MgZnHfTiN4 (P2/m)

MgZnHfTiN4 was modelled from Mg2HfTiN4 (P2/m) by replacing 50% of the Mg by Zn in an ordered pattern.

HSE06: hybrid DFT (our DFT code), gave the structure
r2SCAN: meta-GGA DFT (our DFT code), relaxed for itself
RPA@r2SCAN: random-phase approximation (VASP), at the HSE06 geometry
PET-OMat-S: machine-learned potential, relaxed for itself

Computing times, on virtual CPUs of a shared AMD EPYC server
Method | k-points | One run
HSE06 (our DFT code) | 5×9×5 | 68 s on 2 CPUs
r2SCAN (our DFT code) | 5×9×5 | 39 s on 1 CPU
rSCAN (VASP) | 5×9×5 | not given
DD-RSH-CAM (our DFT code) | 3×5×3 | 50 s on 1 CPU
RPA@r2SCAN (VASP) | n/a | not given
PET-OMat-S | n/a | under 1 s on 1 CPU
One run is the wall time to compute the 8-atom cell from scratch, at fixed geometry with those k-points, plus any analysis of its bands, orbitals and charges, which differs between methods. One run of DD-RSH-CAM (our DFT code) leaves out the run for its permittivity. The RPA's time for a cell covers about twenty starts of its program, on the primitive cell and several k-meshes, which count as one run.

The RPA's numerical error is about 5 meV per atom in a crystal with a clear gap and 15 in one without, or at times three times that, so it doesn't resolve smaller differences.

Monoclinic, P2/m (No. 10), with a = 5.311 Å, b = 3.107 Å, c = 5.370 Å, β = 109.3°
N 2m (0.733, 0, 0.255), 2n (0.272, 1/2, 0.269)
Zn 1a (0, 0, 0)
Mg 1f (0, 1/2, 1/2)
Ti 1g (1/2, 0, 1/2)
Hf 1e (1/2, 1/2, 0)

Hf has 6 N at 2.17 Å; Mg has 6 N at 2.19 to 2.22 Å; Ti has 6 N at 2.09 to 2.10 Å.

Property | Method and value
Band gap (eV) | HSE06 gives 1.84, r2SCAN gives 1.10
Formation energy (eV/atom) | HSE06 gives −1.184, r2SCAN gives −1.301, RPA@r2SCAN gives −1.213, PET-OMat-S gives −1.154
Volume per atom (Å³) | HSE06 gives 10.46, r2SCAN gives 10.49, PET-OMat-S gives 10.69
Bulk modulus (GPa) | PET-OMat-S gives 195
Shear modulus (GPa) | PET-OMat-S gives 101
Debye temperature from elasticity (K) | PET-OMat-S gives 563

In HSE06 the gap is indirect.

At 0 K, HSE06 finds it unstable, with imaginary vibration at the zone centre (down to 203i cm⁻¹).